Relaxed structures: CaAl2

In CaAl2, every Ca atom was replaced by Sc or Y. Each began in the structure of CaAl2, and the atoms and the lattice relaxed within its symmetry.

CaAl2 (Fd-3m), relaxed in RPBE (GPAW):
{"group": "Fd-3m", "origin": 2, "cell": {"a": 8.1}, "sites": [["Al", "16d", 0, 0, 0.5], ["Ca", "8a", 0.125, 0.125, 0.125]]}

ScAl2 (Fd-3m), relaxed in RPBE (GPAW):
{"group": "Fd-3m", "origin": 2, "cell": {"a": 7.644}, "sites": [["Al", "16d", 0, 0, 0.5], ["Sc", "8a", 0.125, 0.125, 0.125]]}

YAl2 (Fd-3m), relaxed in RPBE (GPAW):
{"group": "Fd-3m", "origin": 2, "cell": {"a": 7.931}, "sites": [["Al", "16d", 0, 0, 0.5], ["Y", "8a", 0.125, 0.125, 0.125]]}

YAl2 (Fd-3m), held on the lattice of CaAl2, relaxed in RPBE (GPAW):
{"group": "Fd-3m", "origin": 2, "cell": {"a": 8.099}, "sites": [["Al", "16d", 0, 0, 0.5], ["Y", "8a", 0.125, 0.125, 0.125]]}
